Computed properties of MnCrN2F2 (Cmm2)

MnCrN2F2 was derived from CrNF (Cmmm; itself made from CrO2 by substitution) by making a 2 + 2 superlattice of Cr and Mn (001) planes (on the ordered crystal's own axes).

How was it computed?
Structure relaxed by PBEsol in the program Quantum ESPRESSO. Also run on that structure: PBEsol+U (VASP; U = 3.5 eV on Cr d, U = 4.5 eV on Mn d).

Computing times, on virtual CPUs of a shared Intel Xeon server
Method | k-points | One run
PBEsol (Quantum ESPRESSO) | 7×7×6 | 4.6 min on 16 CPUs
PBEsol+U (VASP) | 7×7×6 | not given
HSE06 (VASP) | 4×4×3 | not given
One run is the wall time to compute the 12-atom cell from scratch, at fixed geometry with those k-points, plus any analysis of its bands, orbitals and charges, which differs between methods.

The formation energy's elemental references include antiferromagnetic fcc Mn. The density of states is a broadened average over interpolated bands, and can be 20% or more from the value at the Fermi level itself. Bulk MnCrN2F2 (2 + 2 superlattice) was computed with parallel spins. At its relaxed geometry under PBEsol, one antiparallel start ends about 110 meV per magnetic atom higher, and no other order was tried.

Where are the atoms?
The crystal is orthorhombic (Cmm2). Its primitive cell in extended XYZ format, in Å:
12
Lattice="4.6979 -0.0391 0 -0.5397 4.6669 0 0 0 5.7781" pbc="T T T"
N 0.839 0.934 5.706
N 0.832 0.926 2.881
N 3.319 3.694 5.706
N 3.326 3.702 2.881
F 1.08 3.211 1.349
F 1.01 3.274 4.391
F 3.078 1.416 1.349
F 3.148 1.354 4.391
Mn 0 0 1.514
Mn 2.079 2.314 2.893
Cr 0 0 4.501
Cr 2.079 2.314 5.772

What does the calculation predict?
Property | Method and value
Formation energy (eV/atom) | PBEsol gives −0.979
Spin moment per atom (μB) | PBEsol gives 0.83, PBEsol+U gives 0.83
Volume per atom (Å³) | PBEsol gives 10.55
Density of states within 0.4 eV of E_F (states/eV per atom) | PBEsol gives 0.30, PBEsol+U gives 0.18

It has no band gap in PBEsol, and the states at the Fermi level are mainly N p, Cr d and Mn d. The machine-learned potential SevenNet-l3i5 has no result, as it relaxes the crystal to another structure.